Tetragonal Ti3Zn2Si from first principles

Ti3Zn2Si was modelled from Ti3Zn2Ga (P4/mmm) by replacing Ga by Si.

Method
r2SCAN: meta-GGA DFT, gave the structure
HSE06: hybrid DFT, relaxed for itself
PBEsol: plane-wave DFT, relaxed for itself
SevenNet-0: machine-learned potential, relaxed for itself

Computing times, on virtual CPUs of a shared AMD EPYC server
Method | k-points | One run
r2SCAN | 15×15×4 | 46 s on 1 CPU
PBEsol | 15×15×4 | 30 s on 1 CPU
r2SCAN+SOC | 15×15×4 | 1.7 min on 1 CPU
HSE06 | 12×12×3 | 36 s on 4 CPUs
HSEsol | 12×12×3 | 31 s on 4 CPUs
SevenNet-0 | n/a | under 1 s on 1 CPU
One run is the wall time to compute the 6-atom cell from scratch, at fixed geometry with those k-points, plus any analysis of its bands, orbitals and charges, which differs between methods.

HSE06 tends to make a metal's bands too wide and its moments too large, so a GGA is often nearer to measurement. The density of states is a broadened average over interpolated bands, and can be 20% or more from the value at the Fermi level itself.

Structure
data_Ti3Zn2Si
_symmetry_space_group_name_H-M 'P4/mmm'
_symmetry_Int_Tables_number 123
_cell_length_a 2.746
_cell_length_b 2.746
_cell_length_c 11.795
_cell_angle_alpha 90
_cell_angle_beta 90
_cell_angle_gamma 90
loop_
_atom_site_label
_atom_site_fract_x
_atom_site_fract_y
_atom_site_fract_z
Ti1 0 0 0
Ti2 0 0 0.3448
Zn1 0.5 0.5 0.1697
Si1 0.5 0.5 0.5

Stability
At 0 K, r2SCAN finds no imaginary vibration at the zone centre.

Properties
Property | r2SCAN | HSE06 | PBEsol | SevenNet-0
Formation energy (eV/atom) | −0.337 | −0.302 | −0.362 | −0.474
Volume per atom (Å³) | 14.82 | 15.00 | 14.51 | 14.77
Bulk modulus (GPa) | n/a | 122 | 129 | 102
Density of states at E_F (states/eV per atom) | 0.82 | 0.56 | 0.91 | n/a
Shear modulus (GPa) | n/a | 54 | 49 | 41
Debye temperature from elasticity (K) | n/a | 421 | 399 | 366
Highest phonon at Γ (cm⁻¹) | 370 | 372 | 370 | 432

It has no band gap in r2SCAN, and the states at the Fermi level are mainly Ti d. It has none in HSE06 or HSEsol either.